SrPCl (I4mm)

This crystal was built from CaPCl (I4mm; itself made from SrO2 by substitution) by replacing Ca by Sr.

We optimised the atoms and lattice with plane-wave PBEsol in VASP, keeping the symmetry. For comparison we relaxed it with the machine-learned potential PET-OMat-S.

Computing times, on virtual CPUs of a shared server
Method | k-points | One run
PBEsol (VASP) | 13×13×13 | 3.2 min on 1 CPU
PET-OMat-S | n/a | under 1 s on 1 CPU
One run is the wall time to compute the 3-atom cell from scratch, at fixed geometry with those k-points, plus any analysis of its bands, orbitals and charges, which differs between methods.

A machine-learned potential finds that this structure, once disturbed, distorts and gains at least 60 meV per atom. The formation energy's elemental references include orthorhombic P.

The crystal is tetragonal (I4mm). Its primitive cell in extended XYZ format, in Å:
3
Lattice="-2.0927 2.0927 4.8707 2.0927 -2.0927 4.8707 2.0927 2.0927 -4.8707" pbc="T T T"
P 0 0 3.935
Cl 0 0 6.181
Sr 0 0 9.367

At 0 K, local-orbital optB88-vdW in the program CP2K finds it unstable, with imaginary vibration at the zone centre (down to 110i cm⁻¹).

Formation energy (eV/atom): PBEsol gives −0.878, PET-OMat-S gives −0.961
Volume per atom (Å³): PBEsol gives 28.44, PET-OMat-S gives 31.56
Highest TO phonon at Γ (cm⁻¹): PET-OMat-S gives 342

It has no band gap in PBEsol.